Computed properties of TiW2Nb3C3 (R3)

TiW2Nb3C3 was built from TiTa2Nb3C3 (R3; itself made from Nb2C by substitution) by replacing Ta by W.

We optimised the atoms and lattice with plane-wave r2SCAN, keeping the symmetry. For comparison we relaxed it with the hybrid HSE06 and PBEsol.

Computing times, on virtual CPUs of a shared AMD EPYC server
Method | k-points | One run
r2SCAN | 7×7×7 | 54 s on 1 CPU
PBEsol | 7×7×7 | 50 s on 1 CPU
r2SCAN+SOC | 7×7×7 | 2 min on 1 CPU
HSE06 | 7×7×7 | 64 s on 6 CPUs
HSE12 | 7×7×7 | 70 s on 6 CPUs
One run is the wall time to compute the 9-atom cell from scratch, at fixed geometry with those k-points, plus any analysis of its bands, orbitals and charges, which differs between methods.

The formation energy's elemental references include diamond-cubic C. The resistivity is only the part that phonons cause in a perfect, ordered crystal, by the Boltzmann equation with harmonic phonons and no thermal expansion. In tests, half of 74 compounds measured 1.1 to 2 times r2SCAN's value, or 1.2 to 2.1 times PBEsol's, in part from their defects. A quarter measured more, carbides often several times as much, and a few about a third less than was computed. Spin-orbit coupling is left out, and can matter with W: in tests with Ta, W, Re, Ir and Pt, leaving it out put the resistivity 4 to 36% low. The mean over directions is the inverse of the mean conductivity, and is near a polycrystal's value. HSE06 tends to make a metal's bands too wide and its moments too large, so a GGA is often nearer to measurement.

Trigonal, R3 (No. 146, hexagonal axes), with a = 5.336 Å, c = 14.537 Å
C 9b (0.3329, 0.0002, 0.3310)
Ti 3a (0, 0, 0.5819)
Nb 9b (0.3359, 0.3314, 0.0849)
W 3a (0, 0, 0.2512), 3a (0, 0, 0.9193)

Method | Formation energy (eV/atom) | Volume per atom (Å³) | Resistivity from phonons at 300 K (mean over directions), in μΩ cm | Bulk modulus (GPa)
r2SCAN | −0.510 | 13.28 | 25.6 | n/a
HSE06 | −0.534 | 13.09 | n/a | n/a
PBEsol | −0.480 | 13.04 | 24.2 | 256

It has no band gap in r2SCAN, and the states at the Fermi level are mainly Nb d and W d. It has none in HSE06 or HSE12 either.

At 0 K, r2SCAN finds no imaginary vibration in a supercell of 72 atoms.